Computed properties of CaTaNO2 (P4mm)

CaTaNO2 was derived from BaTaNO2 (P4mm) by replacing Ba by Ca.

We optimised the atoms and lattice with plane-wave HSE06 in VASP, keeping the symmetry. For comparison we relaxed it with r2SCAN (VASP).

Computing times, on virtual CPUs of a shared Intel Xeon server
Method | k-points | One run
HSE06 (VASP) | 4×4×4 | 5.1 min on 6 CPUs
r2SCAN (VASP) | 6×6×6 | 58 s on 1 CPU
MS0 (VASP) | 6×6×6 | 63 s on 1 CPU
SCAN (VASP) | 6×6×6 | 91 s on 1 CPU
RPA@r2SCAN (VASP) | n/a | 30 min on 8 CPUs
One run is the wall time to compute the 5-atom cell from scratch, at fixed geometry with those k-points, plus any analysis of its bands, orbitals and charges, which differs between methods. Semilocal runs correct the energies, forces and stresses of HSE06 (VASP) for a coarse k-mesh, and a single run's time leaves them out. The RPA's time for a cell covers about twenty starts of its program, on the primitive cell and several k-meshes, which count as one run.

A machine-learned potential finds that this structure, once disturbed, distorts and gains at least 43 meV per atom. The HSE06 k-mesh is coarse, which can put its gap about 0.05 eV off.

The crystal is tetragonal (P4mm). Its primitive cell in JSON:
{"lattice_angstrom": [[3.8525, 0.0, 0.0], [0.0, 3.8525, 0.0], [0.0, 0.0, 4.4969]], "species": ["N", "O", "O", "Ca", "Ta"], "fractional": [[0.5, 0.5, 0.0577], [0.5, 0.0, 0.57], [0.0, 0.5, 0.57], [0.0, 0.0, 0.9159], [0.5, 0.5, 0.4642]]}

At 0 K, PBEsol in the program Quantum ESPRESSO finds no imaginary vibration at the zone centre, though the machine-learned potential SevenNet-0+D3(BJ) finds it unstable, with imaginary vibration in a supercell of 40 atoms (down to 181i cm⁻¹). The RPA's numerical error is about 5 meV per atom in a crystal with a clear gap and 15 in one without, or at times three times that, so it doesn't resolve smaller differences. In RPA@r2SCAN (VASP), at the HSE06 geometry, this crystal's formation energy from the elements is −2.501 eV/atom.

Band gap (eV): HSE06 gives 3.35, r2SCAN gives 2.45
Formation energy (eV/atom): HSE06 gives −2.441, r2SCAN gives −2.610
Volume per atom (Å³): HSE06 gives 13.35, r2SCAN gives 13.43
Harmonic-mean electron mass (m_e): r2SCAN gives 0.602

In HSE06 the gap is indirect; the valence edge is mainly N p; the conduction edge is mainly Ta d. In VASP, PBEsol gives a band gap of 1.36 eV (while in Quantum ESPRESSO it gives 1.50 eV). Local-orbital LDA in the program SIESTA disagrees on the band gap, giving 1.12 eV. WC in the program GPAW disagrees on the band gap, giving 1.41 eV. The hybrid ωB97X in the program VASP has no result, as it relaxes the parent to another structure.

A sample of this composition has been made, with a cell that fits Pnma (quoted by Xu et al., 2020).